Crystal record: Ca2MgPbGe2 (I-4)

This crystal was derived from CaMgGe (F-43m; itself made from Mg2Si by substitution) by replacing 50% of the Mg by Pb in an ordered pattern, then rearranging the Pb and Ca atoms into a pattern of space group I-4.

PBE: plane-wave DFT (GPAW), gave the structure
MACE-MPA-0: machine-learned potential, relaxed for itself
PBEsol: plane-wave DFT (our DFT code), relaxed for itself

Computing times, on virtual CPUs of a shared Intel Xeon (Granite Rapids) server
Method | k-points | One run
PBE (GPAW) | 5×5×5 | not given
PBEsol (our DFT code) | 5×5×5 | 46 s on 1 CPU
r2SCAN+SOC (our DFT code) | 5×5×5 | 13 min on 4 CPUs
MACE-MPA-0 | n/a | under 1 s on 1 CPU
One run is the wall time to compute the 12-atom cell from scratch, at fixed geometry with those k-points, plus any analysis of its bands, orbitals and charges, which differs between methods.

The density of states is a broadened average over interpolated bands, and can be 20% or more from the value at the Fermi level itself.

data_Ca2MgPbGe2
_symmetry_space_group_name_H-M 'I-4'
_symmetry_Int_Tables_number 82
_cell_length_a 7.035
_cell_length_b 7.035
_cell_length_c 14.035
_cell_angle_alpha 90
_cell_angle_beta 90
_cell_angle_gamma 90
loop_
_atom_site_label
_atom_site_fract_x
_atom_site_fract_y
_atom_site_fract_z
Ca1 0.5 0 0.0072
Mg1 0 0 0.241
Pb1 0.5 0 0.25
Ca2 0 0.5 0.25
Pb2 0 0 0
Ca3 0 0 0.5
Ge1 0.2506 0.2588 0.1299

Property | Method and value
Formation energy (eV/atom) | PBE gives −0.293, MACE-MPA-0 gives −0.287, PBEsol gives −0.312
Volume per atom (Å³) | PBE gives 28.94, MACE-MPA-0 gives 28.39, PBEsol gives 27.66
Bulk modulus (GPa) | MACE-MPA-0 gives 37
Density of states within 0.4 eV of E_F (states/eV per atom) | PBE gives 0.32, PBEsol gives 0.33

It has no band gap in PBE.

At 0 K, MACE-MPA-0 finds no imaginary vibration in a supercell of 48 atoms. In PBE another ordering, of space group P-4m2, lies 47 meV/atom lower.